Crystal record: Na3LiNiO3 (Cc)

The starting structure is that of Na4CoO3 (Cc), with Co replaced by Ni, and the Na on one of its sites replaced by Li.

Method
VASP relaxed the atoms and the lattice in PBE+U, with PBE PAW potentials (Li_sv, O, Na_pv, Ni_pv), a 520 eV cutoff, Gaussian smearing of 0.05 eV, U = 6.2 eV on Ni d and 5×5×3 k-points along the computed cell's own vectors. r2SCAN was run once at that geometry, with no U, from the same starting spins. The spins are collinear and spin–orbit coupling is left out, so no moment has an orbital part. An atom's moment is the part within a sphere round it, so the atoms' moments needn't add up to the cell's. In a test, such moments on V to Ni lay typically 0.2 to 0.4 μB from measured ordered moments. In a test, a search of spin orders like the one below ended with antiparallel spins for three in four known antiferromagnets, and with parallel ones for seven in eight ferromagnets.

Computing times, on virtual CPUs of a shared server
Method | k-points | Work | Runs | Total CPU time
PBE+U (VASP) | 5×5×3 | 1 cell of 16 atoms, relaxed | 6 | 2.8 h
r2SCAN (VASP) | 5×5×3 | 1 cell of 16 atoms, fixed geometry | 1 | 80 min
A total includes any relaxation, mostly from another method's geometry, and further runs for band edges, spin states, other properties or references, whose cells and meshes can differ.

The atoms moved far, or the cell changed much in shape, as it relaxed. So its bonds may not be those of the starting structure. The PBE+U formation energy is against the pure elements, each relaxed by the same method but with no U on Ni. It includes the fitted corrections of Wang et al. (2021) that the Materials Project uses: −0.687 eV for each O and −2.541 eV for each Ni. In a test on known compounds, such values lay typically 0.05 eV per atom from measured enthalpies, and over 0.18 in one case of ten. It doesn't show whether the crystal is stable against other compounds.

Structure
The crystal is monoclinic, Cc (No. 9), with a = 10.784 Å, b = 5.401 Å, c = 8.163 Å, β = 109.6°. These and the sites are of the conventional cell, and the computed one has 16 atoms.

Element | Site | Position | Spin moment in PBE+U (μB) | Spin moment in r2SCAN (μB)
Li | 4a | 0.3767, 0.6703, 0.3702 | 0.00 | 0.00
O | 4a | 0.3260, 0.0294, 0.9552 | 0.12 | 0.19
O | 4a | 0.1958, 0.5317, 0.2492 | 0.11 | 0.18
O | 4a | 0.0126, 0.0022, 0.8408 | 0.09 | 0.15
Na | 4a | 0.0129, 0.2757, 0.0989 | 0.00 | 0.00
Na | 4a | 0.1806, 0.2962, 0.4839 | 0.00 | 0.00
Na | 4a | 0.3386, 0.2153, 0.2197 | 0.00 | 0.00
Ni | 4a | 0.1594, 0.1714, 0.8371 | 1.61 | 1.44

Results
Net spin moment of the 16-atom cell: PBE+U gives 4.00 μB, r2SCAN gives 4.00 μB
Formation energy: PBE+U gives −1.483 eV/atom
Volume: PBE+U gives 14.00 Å³ per atom

In PBE+U the state given has parallel spins, and a gap at the computed k-points. Its spins started with sizes of 3 μB on Ni. The crystal was first relaxed from a start with parallel spins, and one other pattern of signs was then tried at that geometry. The first state is the one given. The other had antiparallel spins that cancel, and lay within 1 meV per atom of Ni of it, above or below. So small a difference leaves the true order open. The relaxation kept the symmetry of the atoms and their starting spins. Any distortions of under 0.02 Å were then averaged out.